Relaxed structures: HfTiSi4

The amount of Ga in HfTiSi4 was varied, by putting it in place of one Si atom (site 3 of 4) in cells of 30, 12 and 6 atoms. In each cell the atoms and the lattice relaxed.

Ga substituting for Si (site 3 of 4) in HfTiSi4 (Amm2), 5% Ga, relaxed in PBE (VASP):
30
Lattice="-3.6208 7.2425 0 -7.242 -3.6215 0 3.621 1.8108 7.0711" pbc="T T T"
Si -7.242 -1.811 0.902
Si -3.611 -1.804 0.884
Si -7.247 1.81 0.917
Si -3.63 1.804 0.884
Si -3.615 5.433 0.917
Ti -1.813 3.584 1.431
Ti -9.05 3.658 1.431
Ti -5.428 -0.002 1.456
Ti -1.814 0.002 1.456
Ti -5.431 3.621 1.451
Si -5.432 -1.814 3.45
Si -3.621 0 3.453
Si -0.014 0.016 3.454
Si -5.433 1.81 3.452
Si -1.81 1.814 3.45
Si -7.226 3.636 3.452
Si -3.636 3.607 3.452
Si 0.014 3.605 3.454
Si -5.43 5.432 3.452
Ga -1.81 5.432 3.461
Hf -3.625 1.81 5.575
Hf 0 1.811 5.579
Hf -7.238 5.432 5.575
Hf -3.652 5.435 5.602
Hf 0.031 5.429 5.602
Si -1.816 0.008 6.381
Si -5.431 3.621 6.393
Si -1.819 3.634 6.36
Si 1.816 3.613 6.381
Si -1.802 7.23 6.36

Ga substituting for Si (site 3 of 4) in HfTiSi4 (Amm2), 12.5% Ga, relaxed in PBE (VASP):
12
Lattice="3.634 3.6443 0.0011 -3.634 3.6443 0.0011 0 -1.8201 7.0407" pbc="T T T"
Si -0.02 1.822 0.902
Si 0.02 5.467 0.903
Ti 1.817 3.606 1.42
Ti -1.817 3.682 1.421
Si -0.003 0 3.433
Si 1.817 1.826 3.437
Si 0.003 3.644 3.434
Ga -1.817 1.822 3.454
Hf 0.039 1.824 5.591
Hf -0.039 5.469 5.592
Si -1.817 3.616 6.345
Si 1.817 3.677 6.327

Ga substituting for Si (site 3 of 4) in HfTiSi4 (Amm2), 25% Ga, relaxed in PBE (VASP) (doubtful):
6
Lattice="0 -3.6671 0 3.6521 0 0 0 1.8336 7.0596" pbc="T T T"
Si 0 -1.834 0.911
Ti 1.826 0 1.387
Si 0 0 3.426
Ga 1.826 -1.834 3.472
Hf 0 -1.834 5.642
Si 1.826 0 6.34
